Relaxed structures: La4YLuO9

One point defect at a time was put into La4YLuO9: O vacancy (next to 2 La and 2 Lu); La vacancy (site 3 of 4); O interstitial. The perfect cell has 30 atoms. Its lattice was held, and the atoms relaxed.

La4YLuO9 (Cm), relaxed in HSE06:
{"group": "Cm", "cell": {"a": 13.611, "b": 3.881, "c": 8.999, "beta": 104.63}, "sites": [["La", "2a", 0.1485, 0, 0.5295], ["La", "2a", 0.1919, 0, 0.1381], ["La", "2a", 0.31, 0.5, 0.8576], ["La", "2a", 0.4759, 0, 0.1897], ["Lu", "2a", 0.3685, 0.5, 0.4597], ["O", "2a", 0.1514, 0.5, 0.6735], ["O", "2a", 0.1604, 0.5, 0.9876], ["O", "2a", 0.1816, 0.5, 0.3459], ["O", "2a", 0.3219, 0, 0.0129], ["O", "2a", 0.3348, 0, 0.6782], ["O", "2a", 0.3474, 0, 0.343], ["O", "2a", 0.4928, 0.5, 0.9968], ["O", "2a", 0.4931, 0.5, 0.3395], ["O", "2a", 0.4979, 0.5, 0.6591], ["Y", "2a", 0.0239, 0.5, 0.7889]]}

La4YLuO9 (Cm), relaxed in r2SCAN:
{"group": "Cm", "cell": {"a": 13.617, "b": 3.885, "c": 8.99, "beta": 104.12}, "sites": [["La", "2a", 0.1488, 0, 0.5292], ["La", "2a", 0.1925, 0, 0.1408], ["La", "2a", 0.3095, 0.5, 0.8561], ["La", "2a", 0.4765, 0, 0.1876], ["Lu", "2a", 0.3692, 0.5, 0.4598], ["O", "2a", 0.1508, 0.5, 0.6745], ["O", "2a", 0.1594, 0.5, 0.9896], ["O", "2a", 0.1835, 0.5, 0.3477], ["O", "2a", 0.322, 0, 0.0133], ["O", "2a", 0.3342, 0, 0.6772], ["O", "2a", 0.3483, 0, 0.3442], ["O", "2a", 0.4919, 0.5, 0.9934], ["O", "2a", 0.4937, 0.5, 0.3383], ["O", "2a", 0.4967, 0.5, 0.6582], ["Y", "2a", 0.0232, 0.5, 0.7901]]}

La4YLuO9 (Cm), relaxed in r2SCAN+D3(BJ):
{"group": "Cm", "cell": {"a": 13.565, "b": 3.868, "c": 8.942, "beta": 103.64}, "sites": [["La", "2a", 0.1483, 0, 0.5289], ["La", "2a", 0.1928, 0, 0.1425], ["La", "2a", 0.3092, 0.5, 0.8552], ["La", "2a", 0.4766, 0, 0.1865], ["Lu", "2a", 0.369, 0.5, 0.4612], ["O", "2a", 0.1509, 0.5, 0.6755], ["O", "2a", 0.1592, 0.5, 0.9908], ["O", "2a", 0.1838, 0.5, 0.3484], ["O", "2a", 0.3222, 0, 0.0128], ["O", "2a", 0.334, 0, 0.6748], ["O", "2a", 0.3483, 0, 0.3438], ["O", "2a", 0.4917, 0.5, 0.9914], ["O", "2a", 0.4941, 0.5, 0.3379], ["O", "2a", 0.4967, 0.5, 0.6584], ["Y", "2a", 0.0231, 0.5, 0.7918]]}

A neutral O vacancy (next to 2 La and 2 Lu) in La4YLuO9 (Cm), 30-atom cell, relaxed in HSE06:
29
Lattice="-6.8047 1.9405 0.1181 0 7.7618 0 2.1219 3.8809 -8.7456" pbc="T T T"
O -0.328 5.824 -8.569
O -0.337 9.699 -8.577
La -2.383 5.817 -7.519
La -2.367 9.708 -7.466
La 1.423 5.822 -7.094
La 1.384 9.705 -7.072
O 1.283 3.91 -5.761
O 1.263 7.736 -5.766
O -2.955 3.873 -5.667
O -0.671 9.71 -5.721
O -2.917 7.771 -5.629
Lu -0.636 3.842 -4.678
Lu -0.653 7.814 -4.672
La -3.747 5.825 -4.055
La -3.807 9.693 -4.027
O 0.693 3.872 -2.98
O 0.698 7.767 -2.972
O -1.559 1.93 -2.811
O -4.043 3.886 -2.787
O -4.047 7.752 -2.779
O -1.574 5.817 -2.705
Y -6.022 3.89 -1.747
Y -6.038 7.749 -1.745
La -2.287 3.891 -1.195
La -2.287 7.753 -1.192
O -4.591 3.886 -0.046
O -0.088 3.903 -0.03
O -0.096 7.742 -0.003
O -4.583 7.759 -0.047

A neutral O vacancy (next to 2 La and 2 Lu) in La4YLuO9 (Cm), 30-atom cell, relaxed in PBEsol:
29
Lattice="-6.7453 1.9245 0.0474 0 7.6978 0 2.014 3.8489 -8.6641" pbc="T T T"
O -0.401 5.774 -8.515
O -0.405 9.619 -8.531
La -2.437 5.769 -7.466
La -2.418 9.626 -7.409
La 1.357 5.773 -7.055
La 1.305 9.624 -7.019
O -3.003 3.843 -5.663
O 1.196 3.888 -5.705
O 1.169 7.66 -5.708
O -0.734 9.633 -5.688
O -2.952 7.704 -5.62
Lu -0.684 3.802 -4.618
Lu -0.707 7.759 -4.61
La -3.754 5.778 -4.084
La -3.825 9.614 -4.054
O 0.651 3.842 -2.944
O 0.654 7.704 -2.933
O -1.581 9.612 -2.853
O -4.034 3.854 -2.801
O -1.59 5.774 -2.754
O -4.039 7.689 -2.79
Y -5.984 3.86 -1.766
Y -6.003 7.685 -1.762
La -2.275 3.855 -1.232
La -2.276 7.689 -1.229
O -4.536 3.854 -0.084
O -0.085 3.867 -0.052
O -4.538 7.692 -0.08
O -0.088 7.678 -0.022

A neutral O vacancy (next to 2 La and 2 Lu) in La4YLuO9 (Cm), 30-atom cell, relaxed in r2SCAN:
29
Lattice="-6.8081 1.9425 0.0864 0 7.7698 0 2.0822 3.8849 -8.7459" pbc="T T T"
O -0.365 5.829 -8.582
O -0.371 9.709 -8.59
La -2.416 5.825 -7.516
La -2.4 9.715 -7.466
La 1.397 5.827 -7.109
La 1.36 9.714 -7.086
O 1.252 3.916 -5.766
O 1.234 7.74 -5.769
O -2.966 3.883 -5.674
O -0.695 9.72 -5.719
O -2.923 7.772 -5.636
Lu -0.654 3.842 -4.676
Lu -0.672 7.824 -4.67
La -3.766 5.832 -4.082
La -3.825 9.705 -4.054
O 0.666 3.877 -2.981
O 0.671 7.776 -2.973
O -1.579 1.933 -2.836
O -4.066 3.889 -2.802
O -4.071 7.762 -2.793
O -1.589 5.827 -2.746
Y -6.041 3.895 -1.763
Y -6.057 7.759 -1.76
La -2.293 3.891 -1.222
La -2.294 7.762 -1.219
O -4.598 3.89 -0.057
O -0.089 3.907 -0.053
O -4.596 7.765 -0.053
O -0.096 7.748 -0.031

A neutral O vacancy (next to 2 La and 2 Lu) in La4YLuO9 (Cm), 30-atom cell, relaxed in r2SCAN+D3(BJ):
29
Lattice="-6.7821 1.934 0.0563 0 7.7359 0 2.0361 3.868 -8.7071" pbc="T T T"
O -0.398 5.803 -8.558
O -0.402 9.667 -8.567
La -2.437 5.8 -7.481
La -2.422 9.672 -7.437
La 1.361 5.801 -7.087
La 1.326 9.671 -7.066
O -2.974 3.873 -5.66
O 1.227 3.898 -5.747
O 1.214 7.706 -5.749
O -0.719 9.676 -5.7
O -2.931 7.73 -5.626
Lu -0.679 3.832 -4.654
Lu -0.693 7.779 -4.649
La -3.783 5.807 -4.084
La -3.831 9.664 -4.06
O 0.651 3.861 -2.968
O 0.655 7.743 -2.96
O -1.588 1.928 -2.84
O -4.065 3.871 -2.802
O -1.59 5.803 -2.78
O -4.069 7.731 -2.792
Y -6.031 3.876 -1.768
Y -6.046 7.727 -1.765
La -2.292 3.872 -1.236
La -2.293 7.73 -1.233
O -4.581 3.874 -0.068
O -0.088 3.889 -0.071
O -4.583 7.73 -0.061
O -0.094 7.713 -0.053

A neutral La vacancy (site 3 of 4) in La4YLuO9 (Cm), 30-atom cell, spin-polarized, relaxed in HSE06:
29
Lattice="-6.8047 1.9405 0.1181 0 7.7618 0 2.1219 3.8809 -8.7456" pbc="T T T"
O -0.281 5.742 -8.587
O -0.119 9.66 -8.641
O -4.688 9.438 -8.438
La -2.33 5.861 -7.482
La -2.254 9.694 -7.523
La 1.381 5.794 -6.965
La 1.565 9.663 -7.049
O -2.825 8.082 -5.871
O -2.898 11.489 -5.825
O 0.952 3.753 -5.749
O -0.754 5.943 -5.701
O 1.226 7.804 -5.743
O -0.547 9.872 -5.702
Lu -0.93 4.072 -4.667
Lu -0.71 7.899 -4.703
La -3.839 9.664 -4.035
O 0.641 7.799 -2.986
O -1.668 9.5 -2.851
O -1.312 5.563 -2.822
O -4.061 7.797 -2.806
O 0.133 3.917 -2.694
O -4.107 3.922 -2.571
Y -5.915 7.827 -1.801
Y -6.138 3.812 -1.599
La -2.356 7.729 -1.26
La -2.105 3.823 -1.201
O -4.386 3.844 -0.251
O -4.574 7.775 -0.064
O -6.75 2.127 0.097

A neutral La vacancy (site 3 of 4) in La4YLuO9 (Cm), 30-atom cell, spin-polarized, relaxed in PBEsol (doubtful):
29
Lattice="-6.7453 1.9245 0.0474 0 7.6978 0 2.014 3.8489 -8.6641" pbc="T T T"
O -0.262 9.576 -8.567
O -0.411 5.691 -8.539
O -4.747 9.403 -8.512
La -2.436 5.789 -7.359
La -2.338 9.625 -7.438
La 1.287 5.809 -6.97
La 1.379 9.686 -6.954
O 1.078 3.925 -5.761
O -2.865 7.968 -5.789
O -2.871 11.428 -5.824
O -0.799 5.901 -5.681
O 1.164 7.765 -5.705
O -0.666 9.724 -5.649
Lu -0.816 3.994 -4.682
Lu -0.773 7.826 -4.652
La -3.864 9.619 -4.043
O 0.582 7.711 -2.962
O -1.669 9.423 -2.853
O -1.304 5.483 -2.811
O -4.048 7.733 -2.787
O -4.068 3.762 -2.701
O 0.208 3.859 -2.727
Y -5.929 7.765 -1.79
Y -5.991 3.796 -1.685
La -2.243 3.779 -1.283
La -2.317 7.662 -1.289
O 0.009 0.071 -0.094
O -4.434 3.824 -0.099
O -4.539 7.699 -0.086

A neutral La vacancy (site 3 of 4) in La4YLuO9 (Cm), 30-atom cell, spin-polarized, relaxed in r2SCAN:
29
Lattice="-6.8081 1.9425 0.0864 0 7.7698 0 2.0822 3.8849 -8.7459" pbc="T T T"
O -0.326 5.739 -8.587
O -0.172 9.664 -8.638
O -4.718 9.425 -8.508
La -2.371 5.841 -7.464
La -2.303 9.704 -7.544
La 1.518 9.697 -7.058
La 1.353 5.791 -6.969
O -2.818 8.081 -5.861
O -2.904 11.522 -5.851
O 0.947 3.785 -5.788
O 1.199 7.818 -5.751
O -0.77 5.935 -5.708
O -0.646 9.833 -5.658
Lu -0.907 4.056 -4.685
Lu -0.736 7.864 -4.702
La -3.854 9.718 -4.056
O 0.61 7.825 -2.994
O -1.331 5.598 -2.84
O -4.077 7.833 -2.833
O -1.688 9.556 -2.829
O 0.16 3.936 -2.732
O -4.117 3.914 -2.58
Y -5.941 7.861 -1.82
Y -6.145 3.836 -1.639
La -2.355 7.73 -1.293
La -2.121 3.818 -1.235
O -4.409 3.837 -0.245
O -4.583 7.778 -0.084
O -6.766 2.078 0.034

A neutral La vacancy (site 3 of 4) in La4YLuO9 (Cm), 30-atom cell, spin-polarized, relaxed in r2SCAN+D3(BJ):
29
Lattice="-6.7821 1.934 0.0563 0 7.7359 0 2.0361 3.868 -8.7071" pbc="T T T"
O -0.357 5.712 -8.561
O -0.208 9.617 -8.616
O -4.737 9.389 -8.509
La -2.322 9.655 -7.518
La -2.396 5.817 -7.425
La 1.488 9.641 -7.047
La 1.321 5.755 -6.943
O -2.842 8.019 -5.858
O -2.92 11.464 -5.825
O 0.94 3.753 -5.739
O -0.788 5.896 -5.688
O 1.171 7.771 -5.732
O -0.651 9.789 -5.659
Lu -0.927 4.025 -4.66
Lu -0.76 7.828 -4.679
La -3.869 9.682 -4.066
O 0.605 7.807 -2.984
O -1.691 9.523 -2.859
O -1.349 5.612 -2.839
O -4.079 7.798 -2.835
O 0.132 3.94 -2.712
O -4.106 3.934 -2.605
Y -5.938 7.847 -1.814
Y -6.125 3.837 -1.657
La -2.356 7.691 -1.31
La -2.124 3.8 -1.249
O -4.398 3.813 -0.261
O -4.569 7.742 -0.089
O -6.744 2.044 -0.012

A neutral O interstitial in La4YLuO9 (Cm), 30-atom cell, relaxed in HSE06:
31
Lattice="-6.8047 1.9405 0.1181 0 7.7618 0 2.1219 3.8809 -8.7456" pbc="T T T"
O -0.311 5.787 -8.635
O -2.537 7.771 -8.641
O -0.312 9.734 -8.494
La -2.373 5.79 -7.399
La 1.565 5.801 -7.276
La -2.275 9.753 -7.301
La 1.485 9.626 -7.06
O -4.533 5.809 -6.105
O -0.404 4.971 -6.012
O 1.115 7.606 -5.832
O -2.773 8.089 -5.558
O -0.39 9.87 -5.642
O -3 11.283 -5.458
O -1.234 5.851 -5.219
Lu -0.71 8.012 -4.623
Lu -0.995 3.695 -4.327
La -3.825 5.712 -3.951
La -3.98 9.573 -4.012
O 0.721 3.792 -3.011
O 0.644 7.664 -2.986
O -1.514 9.635 -2.967
O -4.094 3.765 -2.688
O -4.091 7.643 -2.699
O -1.643 5.59 -2.564
Y -6.056 3.764 -1.685
Y -6.102 7.669 -1.684
La -2.32 7.712 -1.167
La -2.404 3.899 -1.058
O -0.098 7.861 -0.306
O -0.12 3.899 -0.04
O -4.708 7.767 0.071

A neutral O interstitial in La4YLuO9 (Cm), 30-atom cell, relaxed in PBEsol:
31
Lattice="-6.7453 1.9245 0.0474 0 7.6978 0 2.014 3.8489 -8.6641" pbc="T T T"
O -0.366 5.737 -8.58
O -2.644 7.685 -8.596
O -2.624 11.537 -8.63
O -0.403 9.622 -8.444
La -2.399 5.723 -7.333
La -2.335 9.658 -7.254
La 1.512 5.752 -7.239
La 1.41 9.564 -7.039
O -4.58 5.766 -6.1
O -0.436 4.911 -6.004
O 1.065 7.538 -5.788
O -0.457 9.782 -5.623
O -2.798 7.977 -5.52
O -3.018 11.226 -5.456
O -1.246 5.795 -5.166
Lu -0.747 7.945 -4.588
Lu -1.024 3.671 -4.31
La -3.824 5.693 -3.975
La -3.995 9.512 -4.024
O 0.67 3.776 -2.993
O -1.562 9.574 -2.958
O 0.585 7.632 -2.945
O -4.096 3.756 -2.707
O -4.101 7.606 -2.707
O -1.682 5.583 -2.576
Y -6.037 3.773 -1.728
Y -6.075 7.625 -1.697
La -2.317 7.634 -1.198
La -2.396 3.851 -1.105
O -0.116 7.687 -0.274
O -0.11 3.871 -0.105

A neutral O interstitial in La4YLuO9 (Cm), 30-atom cell, relaxed in r2SCAN:
31
Lattice="-6.8081 1.9425 0.0864 0 7.7698 0 2.0822 3.8849 -8.7459" pbc="T T T"
O -0.332 5.79 -8.645
O -2.621 7.761 -8.648
O -0.364 9.723 -8.505
La -2.383 5.78 -7.39
La 1.559 5.807 -7.295
La -2.316 9.754 -7.31
La 1.458 9.653 -7.091
O -4.571 5.82 -6.133
O -0.395 4.955 -6.026
O 1.096 7.611 -5.846
O -2.785 8.067 -5.55
O -0.415 9.88 -5.646
O -3.012 11.32 -5.477
O -1.224 5.854 -5.207
Lu -0.722 8.021 -4.635
Lu -1.008 3.705 -4.339
La -3.843 5.738 -3.981
La -4.006 9.596 -4.033
O 0.695 3.807 -3.021
O 0.606 7.693 -2.985
O -1.547 9.667 -2.971
O -4.126 3.783 -2.705
O -4.124 7.67 -2.712
O -1.672 5.61 -2.581
Y -6.085 3.795 -1.715
Y -6.127 7.69 -1.694
La -2.331 7.71 -1.191
La -2.415 3.889 -1.09
O -0.115 7.787 -0.297
O -0.112 3.908 -0.094
O -4.698 7.767 0.06

A neutral O interstitial in La4YLuO9 (Cm), 30-atom cell, relaxed in r2SCAN+D3(BJ):
31
Lattice="-6.7821 1.934 0.0563 0 7.7359 0 2.0361 3.868 -8.7071" pbc="T T T"
O -2.635 11.595 -8.664
O -0.358 5.765 -8.616
O -2.661 7.722 -8.625
O -0.4 9.672 -8.479
La -2.402 5.748 -7.365
La 1.531 5.782 -7.271
La -2.339 9.709 -7.286
La 1.423 9.618 -7.072
O -4.595 5.796 -6.126
O -0.415 4.923 -6.021
O 1.075 7.576 -5.822
O -0.447 9.832 -5.632
O -2.801 8.013 -5.533
O -3.023 11.286 -5.474
O -1.232 5.827 -5.198
Lu -0.741 7.982 -4.615
Lu -1.021 3.696 -4.325
La -3.841 5.723 -3.991
La -4.014 9.56 -4.035
O 0.68 3.795 -3.018
O 0.582 7.669 -2.965
O -1.564 9.632 -2.959
O -4.124 3.775 -2.711
O -4.122 7.645 -2.714
O -1.674 5.593 -2.591
Y -6.076 3.795 -1.73
Y -6.114 7.658 -1.702
La -2.328 7.674 -1.202
La -2.414 3.867 -1.106
O -0.117 7.721 -0.284
O -0.106 3.889 -0.123
